Crystal record: TiNbGa2As2 (P4mm)

This crystal was derived from TiNbSi2As2 (P4mm) by replacing Si by Ga.

r2SCAN: meta-GGA DFT (our DFT code), gave the structure
HSE06: hybrid DFT (our DFT code), relaxed for itself
PBEsol: plane-wave DFT (our DFT code), relaxed for itself
SevenNet-0: machine-learned potential, relaxed for itself

Computing times, on virtual CPUs of a shared AMD EPYC server
Method | k-points | One run
r2SCAN (our DFT code) | 11×11×5 | 53 s on 1 CPU
PBEsol (our DFT code) | 11×11×5 | 35 s on 1 CPU
TPSS (VASP) | 11×11×5 | not given
HSE06 (our DFT code) | 9×9×4 | 83 s on 4 CPUs
HISS (our DFT code) | 9×9×4 | 63 s on 4 CPUs
SevenNet-0 | n/a | under 1 s on 1 CPU
One run is the wall time to compute the 6-atom cell from scratch, at fixed geometry with those k-points, plus any analysis of its bands, orbitals and charges, which differs between methods.

HSE06 tends to make a metal's bands too wide and its moments too large, so a GGA is often nearer to measurement. The density of states is a broadened average over interpolated bands, and can be 20% or more from the value at the Fermi level itself.

data_TiNbGa2As2
_symmetry_space_group_name_H-M 'P4mm'
_symmetry_Int_Tables_number 99
_cell_length_a 3.58
_cell_length_b 3.58
_cell_length_c 7.93
_cell_angle_alpha 90
_cell_angle_beta 90
_cell_angle_gamma 90
loop_
_atom_site_label
_atom_site_fract_x
_atom_site_fract_y
_atom_site_fract_z
Ga1 0 0.5 0.7424
Ti1 0 0 0.0243
As1 0 0 0.3643
As2 0.5 0.5 0.1032
Nb1 0.5 0.5 0.4727

Property | r2SCAN | HSE06 | PBEsol | SevenNet-0
Formation energy (eV/atom) | −0.523 | −0.527 | −0.515 | −0.542
Volume per atom (Å³) | 16.93 | 16.79 | 16.49 | 16.96
Bulk modulus (GPa) | n/a | 126 | 130 | 133
Density of states at E_F (states/eV per atom) | 0.46 | 0.36 | 0.48 | n/a
Shear modulus (GPa) | n/a | 62 | 66 | 46
Debye temperature from elasticity (K) | n/a | 384 | 394 | 333

It has no band gap in r2SCAN, and the states at the Fermi level are mainly Nb d and Ti d. It has none in HSE06 or HISS either.

At 0 K, r2SCAN finds no imaginary vibration at the zone centre, though SevenNet-0 finds it unstable, with imaginary vibration in a supercell of 24 atoms (down to 52i cm⁻¹).